Crystal record: LuCo3Pt2Sb (R-3m)

The starting structure is that of CePt5Sb (R-3), with the Pt on one of its sites replaced by Co, and Ce replaced by Lu.

VASP relaxed the atoms and the lattice in PBE, with PBE PAW potentials (Co, Sb, Lu_3, Pt), a 520 eV cutoff, Gaussian smearing of 0.1 eV and 6×6×6 k-points along the computed cell's own vectors. The spins are collinear and spin–orbit coupling is left out, so no moment has an orbital part. An atom's moment is the part within a sphere round it, so the atoms' moments needn't add up to the cell's. In a test, such moments on V to Ni lay typically 0.2 to 0.4 μB from measured ordered moments. In a test, a search of spin orders like the one below ended with antiparallel spins for three in four known antiferromagnets, and with parallel ones for seven in eight ferromagnets.

Computing times, on virtual CPUs of a shared Intel Xeon server
Method | k-points | Work | Runs | Total CPU time
PBE (VASP) | 6×6×6 | 1 cell of 28 atoms, relaxed | 9 | 48 h
A total includes any relaxation, mostly from another method's geometry, and further runs for band edges, spin states, other properties or references, whose cells and meshes can differ.

The PBE formation energy is against the pure elements, each relaxed by the same method, and has no fitted corrections. In a test on known compounds, such values lay typically 0.05 eV per atom from measured enthalpies, and over 0.18 in one case of ten. It doesn't show whether the crystal is stable against other compounds.

The crystal is trigonal (R-3m). Its 28-atom cell in extended XYZ format, in Å:
28
Lattice="2.4878 -4.309 0 -4.9757 0 0 2.4878 1.4363 -20.4244" pbc="T T T"
Co -1.229 0.71 -12.409
Co 1.229 0.71 -12.409
Co 0 -1.419 -12.409
Co 1.229 -0.71 -18.227
Co -1.229 -0.71 -18.227
Co 2.488 -2.89 -18.227
Co -1.229 -2.163 -2.197
Co 1.229 -2.163 -2.197
Co -2.488 0.017 -2.197
Co 1.229 -3.582 -8.015
Co -1.229 -3.582 -8.015
Co 0 -1.453 -8.015
Sb 0 -2.873 -17.266
Sb 2.488 -1.436 -13.37
Sb -2.488 -1.436 -7.054
Sb 0 0 -3.158
Lu 0 0 -15.318
Lu 0 0 0
Lu 0 -2.873 -5.106
Lu 2.488 -1.436 -10.212
Pt 0 -2.873 -14.655
Pt 2.488 -1.436 -15.981
Pt -2.488 -1.436 -0.006
Pt 0 0 -10.207
Pt -2.488 -1.436 -4.443
Pt 0 0 -5.769
Pt 0 -2.873 -10.218
Pt 2.488 -1.436 -20.419

Spin moments in μB, in the same order of atoms:
PBE: 1.42 1.42 1.42 −1.42 −1.42 −1.42 −1.42 −1.42 −1.42 1.42 1.42 1.42 0.01 −0.01 −0.01 0.01 0.00 0.11 0.00 −0.11 0.05 −0.05 −0.12 0.12 −0.05 0.05 0.12 −0.12

Net spin moment of the 28-atom cell: PBE gives 0.00 μB
Formation energy: PBE gives −0.451 eV/atom
Volume: PBE gives 15.64 Å³ per atom

In PBE the state given has antiparallel spins that cancel, and no gap or one of under 0.1 eV. Its spins started with sizes of 2.5 μB on Co. The cell was doubled to hold this order. The crystal was first relaxed from a start with parallel spins, and two other patterns of signs were then tried at that geometry. The lower lay 2 meV per atom of Co below the first state, so it was relaxed in its turn and is the one given. The first had parallel spins, with a net moment of 17.04 μB for this cell. So small a difference leaves the true order open. The relaxation kept the symmetry of the atoms and their starting spins. Any distortions of under 0.02 Å were then averaged out. The crystal started in the space group R-3 and ended in R-3m. That change may belong to this one state at 0 K, and need not be seen in a sample.